ZrTi2NbGe2 (P4mm)

ZrTi2NbGe2 was derived from ZrTi2TaGe2 (P4mm) by replacing Ta by Nb.

Method
We optimised the atoms and lattice with plane-wave r2SCAN in our DFT code, keeping the symmetry. For comparison we relaxed it with PBEsol (our DFT code).

Computing times, on virtual CPUs of a shared AMD EPYC server
Method | k-points | One run
r2SCAN (our DFT code) | 10×10×5 | 60 s on 1 CPU
PBEsol (our DFT code) | 10×10×5 | 37 s on 1 CPU
rSCAN (GPAW) | 10×10×5 | not given
HSE06 (our DFT code) | 8×8×4 | 44 s on 4 CPUs
HISS (our DFT code) | 8×8×4 | 53 s on 4 CPUs
One run is the wall time to compute the 6-atom cell from scratch, at fixed geometry with those k-points, plus any analysis of its bands, orbitals and charges, which differs between methods.

The plasma energy is the unscreened one, from the bands' slopes on the Fermi surface, which was sampled on a fine grid of its own, and not on the k-mesh. It is not the plasmon's energy, which is shifted by transitions between bands. Among metals that have been measured, Drude fits to optical data mostly come within 10% of such values for simple and noble metals. They are up to about 40% lower for transition metals and their compounds, and lower still for strongly correlated ones. The mean over directions is a root mean square, and can be far from the value in any one direction: here the values in the basal plane and along c differ by a factor of up to 1.6. The resistivity is only the part that phonons cause in a perfect, ordered crystal, by the Boltzmann equation with harmonic phonons and no thermal expansion. In tests, half of 74 compounds measured 1.1 to 2 times r2SCAN's value, or 1.2 to 2.1 times PBEsol's, in part from their defects. A quarter measured more, carbides often several times as much, and a few about a third less than was computed. The mean over directions is the inverse of the mean conductivity, and is near a polycrystal's value.

Properties
Formation energy (eV/atom): r2SCAN gives −0.685, PBEsol gives −0.688
Volume per atom (Å³): r2SCAN gives 17.20, PBEsol gives 16.76
Resistivity from phonons at 300 K (mean over directions), in μΩ cm: r2SCAN gives 35.7, PBEsol gives 34.9
Drude plasma energy (mean over directions), in eV: r2SCAN gives 3.71, PBEsol gives 3.60

It has no band gap in r2SCAN, and the states at the Fermi level are mainly Ti d. It has none in HSE06 or HISS either.

Stability
At 0 K, r2SCAN finds no imaginary vibration in a supercell of 192 atoms.

Structure
The crystal is tetragonal (P4mm). Its primitive cell in extended XYZ format, in Å:
6
Lattice="3.7323 0 0 0 3.7323 0 0 0 7.4083" pbc="T T T"
Ti 1.866 0 2.761
Ti 0 1.866 2.761
Ge 0 0 4.673
Ge 1.866 1.866 0.818
Zr 0 0 0.013
Nb 1.866 1.866 5.408